Tetragonal Y2ScIn2 from first principles

The starting structure is a calculated one from the Alexandria database (agm003015950).

We optimised the atoms and lattice with plane-wave r2SCAN in our DFT code, keeping the symmetry. We then ran the hybrid HSE06 (our DFT code) on the result. For comparison we relaxed it with PBEsol (our DFT code) and the machine-learned potential MACE-MPA-0.

Computing times, on virtual CPUs of a shared AMD EPYC server
Method | k-points | One run
r2SCAN (our DFT code) | 5×5×8 | 73 s on 1 CPU
r2SCAN (VASP) | 5×5×8 | not given
PBEsol (our DFT code) | 5×5×8 | 40 s on 1 CPU
TASK (VASP) | 5×5×8 | not given
r2SCAN+D3(BJ) (our DFT code) | 5×5×8 | 39 s on 1 CPU
HSE06 (our DFT code) | 5×5×8 | 66 s on 8 CPUs
MACE-MPA-0 | n/a | under 1 s on 1 CPU
One run is the wall time to compute the 10-atom cell from scratch, at fixed geometry with those k-points, plus any analysis of its bands, orbitals and charges, which differs between methods.

HSE06 tends to make a metal's bands too wide and its moments too large, so a GGA is often nearer to measurement. The density of states is a broadened average over interpolated bands, and can be 20% or more from the value at the Fermi level itself.

The crystal is tetragonal (P4/mbm). Its primitive cell in extended XYZ format, in Å:
10
Lattice="7.8774 0 0 0 7.8774 0 0 0 4.4157" pbc="T T T"
Sc 0 0 2.208
Sc 3.939 3.939 2.208
Y 1.369 5.308 0
Y 6.508 2.57 0
Y 2.57 1.369 0
Y 5.308 6.508 0
In 2.921 6.859 2.208
In 4.957 1.018 2.208
In 1.018 2.921 2.208
In 6.859 4.957 2.208

Formation energy (eV/atom): r2SCAN gives −0.550, PBEsol gives −0.451, MACE-MPA-0 gives −0.404
Volume per atom (Å³): r2SCAN gives 27.40, PBEsol gives 26.43, MACE-MPA-0 gives 27.68
Bulk modulus (GPa): PBEsol gives 65, MACE-MPA-0 gives 54
Density of states at E_F (states/eV per atom): r2SCAN gives 0.78, HSE06 gives 0.57, PBEsol gives 0.97
Shear modulus (GPa): PBEsol gives 43, MACE-MPA-0 gives 27
Debye temperature from elasticity (K): PBEsol gives 304, MACE-MPA-0 gives 246
Highest phonon at Γ (cm⁻¹): PBEsol gives 186, MACE-MPA-0 gives 167

It has no band gap in r2SCAN, and the states at the Fermi level are mainly Y d and Sc d. It has none in HSE06 either.

At 0 K, PBEsol finds no imaginary vibration at the zone centre.